Computed properties of Sc4AsTe3 (I4/mmm)

The starting structure is a calculated one from the Alexandria database (agm002238625).

We optimised the atoms and lattice with plane-wave r2SCAN in our DFT code, keeping the symmetry. We then ran the hybrid HSE06 (our DFT code) on the result. For comparison we relaxed it with PBEsol (our DFT code) and the machine-learned potential PET-MAD-S 1.6.

Computing times, on virtual CPUs of a shared AMD EPYC server
Method | k-points | One run
r2SCAN (our DFT code) | 9×9×9 | 92 s on 1 CPU
r2SCAN (GPAW) | 9×9×9 | not given
PBEsol (our DFT code) | 9×9×9 | 55 s on 1 CPU
r2SCAN+SOC (our DFT code) | 9×9×9 | 61 s on 4 CPUs
HSE06 (our DFT code) | 9×9×9 | 59 s on 16 CPUs
HSEsol (our DFT code) | 9×9×9 | 52 s on 16 CPUs
PET-MAD-S 1.6 | n/a | under 1 s on 1 CPU
One run is the wall time to compute the 8-atom cell from scratch, at fixed geometry with those k-points, plus any analysis of its bands, orbitals and charges, which differs between methods.

HSE06 tends to make a metal's bands too wide and its moments too large, so a GGA is often nearer to measurement. The density of states is a broadened average over interpolated bands, and can be 20% or more from the value at the Fermi level itself.

data_Sc4AsTe3
_symmetry_space_group_name_H-M 'I4/mmm'
_symmetry_Int_Tables_number 139
_cell_length_a 5.771
_cell_length_b 5.771
_cell_length_c 11.727
_cell_angle_alpha 90
_cell_angle_beta 90
_cell_angle_gamma 90
loop_
_atom_site_label
_atom_site_fract_x
_atom_site_fract_y
_atom_site_fract_z
Sc1 0 0.5 0
Sc2 0 0 0.2223
As1 0 0 0
Te1 0 0 0.5
Te2 0 0.5 0.25

Property | r2SCAN | HSE06 | PBEsol | PET-MAD-S 1.6
Formation energy (eV/atom) | −1.378 | n/a | −1.233 | −1.380
Volume per atom (Å³) | 24.41 | n/a | 23.41 | 24.39
Bulk modulus (GPa) | n/a | n/a | 73 | 65
Density of states at E_F (states/eV per atom) | 0.51 | 0.39 | 0.52 | n/a
Shear modulus (GPa) | n/a | n/a | 37 | 33
Debye temperature from elasticity (K) | n/a | n/a | 298 | 282
Highest phonon at Γ (cm⁻¹) | n/a | n/a | 261 | 272

It has no band gap in r2SCAN, and the states at the Fermi level are mainly Sc d. It has none in HSE06 or HSEsol either.

At 0 K, PBEsol finds no imaginary vibration at the zone centre.